Relaxed structures: TaWN2

One point defect at a time was put into TaWN2: N vacancy (next to 4 Ta and 2 W); Ta vacancy; H interstitial. The perfect cell has 32 atoms. Its lattice was held, and the atoms relaxed.

A neutral N vacancy (next to 4 Ta and 2 W) in TaWN2 (Pmm2), 32-atom cell, relaxed in r2SCAN (VASP):
{"group": "Fmm2", "cell": {"a": 11.528, "b": 11.634, "c": 10.041}, "sites": [["N", "4a", 0, 0, 0.1648], ["N", "8b", 0.25, 0.25, 0.1643], ["N", "8c", 0, 0.1231, 0.4174], ["N", "8c", 0, 0.1256, 0.9177], ["N", "8c", 0, 0.2488, 0.6669], ["N", "8d", 0.2495, 0, 0.1646], ["N", "16e", 0.2487, 0.1262, 0.9186], ["Ta", "16e", 0.1242, 0.1239, 0.7503], ["Ta", "16e", 0.1254, 0.1254, 0.25], ["W", "8d", 0.1235, 0, 0.5002], ["W", "8d", 0.125, 0, 0.9985], ["W", "16e", 0.1243, 0.249, 0.5002]]}

A neutral N vacancy (next to 4 Ta and 2 W) in TaWN2 (Pmm2), 32-atom cell, relaxed in PBEsol (VASP):
{"group": "Fmm2", "cell": {"a": 11.466, "b": 11.573, "c": 9.995}, "sites": [["N", "4a", 0, 0, 0.1645], ["N", "8b", 0.25, 0.25, 0.1643], ["N", "8c", 0, 0.1231, 0.4177], ["N", "8c", 0, 0.1255, 0.9177], ["N", "8c", 0, 0.2488, 0.6667], ["N", "8d", 0.2495, 0, 0.6645], ["N", "16e", 0.2489, 0.1262, 0.9186], ["Ta", "16e", 0.1244, 0.1241, 0.7505], ["Ta", "16e", 0.1254, 0.1253, 0.25], ["W", "8d", 0.124, 0, 0.4999], ["W", "8d", 0.1251, 0, 0.9988], ["W", "16e", 0.1243, 0.2491, 0.5001]]}

A neutral H interstitial in TaWN2 (Pmm2), 32-atom cell, relaxed in r2SCAN (VASP):
{"group": "Fmm2", "cell": {"a": 11.528, "b": 11.634, "c": 10.041}, "sites": [["H", "4a", 0, 0, 0.4643], ["N", "8d", 0.1255, 0, 0.7955], ["N", "8d", 0.1265, 0, 0.2895], ["N", "16e", 0.1255, 0.1249, 0.0443], ["N", "16e", 0.1255, 0.249, 0.7931], ["N", "16e", 0.1281, 0.1278, 0.5451], ["Ta", "8c", 0, 0.1246, 0.8783], ["Ta", "8c", 0, 0.13, 0.3715], ["Ta", "16e", 0.2494, 0.1251, 0.377], ["W", "4a", 0, 0, 0.1248], ["W", "4a", 0, 0, 0.6363], ["W", "8b", 0.25, 0.25, 0.1257], ["W", "8c", 0, 0.2497, 0.6258], ["W", "8d", 0.2488, 0, 0.6259]]}

A neutral H interstitial in TaWN2 (Pmm2), 32-atom cell, relaxed in PBEsol (VASP):
{"group": "Fmm2", "cell": {"a": 11.466, "b": 11.573, "c": 9.995}, "sites": [["H", "4a", 0, 0, 0.464], ["N", "8d", 0.1256, 0, 0.7951], ["N", "8d", 0.1263, 0, 0.2894], ["N", "16e", 0.1255, 0.1249, 0.0444], ["N", "16e", 0.1256, 0.2489, 0.7926], ["N", "16e", 0.1277, 0.1276, 0.5453], ["Ta", "8c", 0, 0.1245, 0.8783], ["Ta", "8c", 0, 0.13, 0.3718], ["Ta", "16e", 0.2493, 0.1251, 0.377], ["W", "4a", 0, 0, 0.125], ["W", "4a", 0, 0, 0.636], ["W", "8b", 0.25, 0.25, 0.126], ["W", "8c", 0, 0.2495, 0.6259], ["W", "8d", 0.249, 0, 0.6261]]}
